Relaxed structures: TiSnO4

Films of TiSnO4 with (100) faces were cut to different thicknesses. Each has the bulk's composition, and bare surfaces. The in-plane lattice was held at the bulk's, and all atoms relaxed.

The (100) surface of TiSnO4 (I-4m2), 3.9 Å film, relaxed in PBE (Quantum ESPRESSO):
12
Lattice="3.8838 0 0 0 10.3806 0 0 0 14.9427" pbc="T T F"
O 1.942 3.454 5.934
O 0 9.289 6.432
O 0 5.872 6.53
Sn 1.942 5.276 6.823
O 1.942 7.245 7.388
Ti 0 7.792 7.398
Ti 1.942 2.602 7.544
O 0 2.055 7.555
Sn 0 0.085 8.12
O 1.942 0.681 8.413
O 1.942 4.099 8.511
O 0 8.644 9.008

The (100) surface of TiSnO4 (I-4m2), 5.8 Å film, relaxed in PBE (Quantum ESPRESSO):
18
Lattice="3.8838 0 0 0 10.3806 0 0 0 16.8853" pbc="T T F"
O 0 5.741 5.877
O 1.942 7.347 6.34
Sn 1.942 5.223 6.434
O 1.942 3.259 6.586
Ti 0 7.714 6.695
O 0 9.488 6.8
Sn 0 0.287 8.443
O 1.942 0.768 8.443
O 0 2.337 8.443
Ti 1.942 2.843 8.443
O 1.942 4.947 8.443
O 0 7.295 8.443
O 0 9.488 10.085
Ti 0 7.714 10.19
O 1.942 3.259 10.299
Sn 1.942 5.223 10.451
O 1.942 7.347 10.545
O 0 5.741 11.009

The (100) surface of TiSnO4 (I-4m2), 7.8 Å film, relaxed in PBE (Quantum ESPRESSO):
24
Lattice="3.8838 0 0 0 10.3806 0 0 0 18.828" pbc="T T F"
O 0 5.773 6.139
O 0 9.529 6.421
O 1.942 3.275 6.481
Sn 1.942 5.262 6.613
O 1.942 7.33 6.613
Ti 0 7.803 6.854
O 1.942 0.581 8.188
Ti 1.942 2.627 8.196
Sn 0 0.034 8.278
O 0 2.155 8.25
O 1.942 4.692 8.57
O 0 8.033 8.62
O 1.942 2.843 10.208
O 0 9.882 10.258
Sn 1.942 5.224 10.55
O 0 5.772 10.64
O 1.942 7.345 10.578
Ti 0 7.818 10.632
Ti 1.942 2.612 11.974
Sn 0 0.072 12.215
O 0 2.14 12.214
O 0 8.465 12.347
O 1.942 4.339 12.407
O 1.942 0.582 12.689
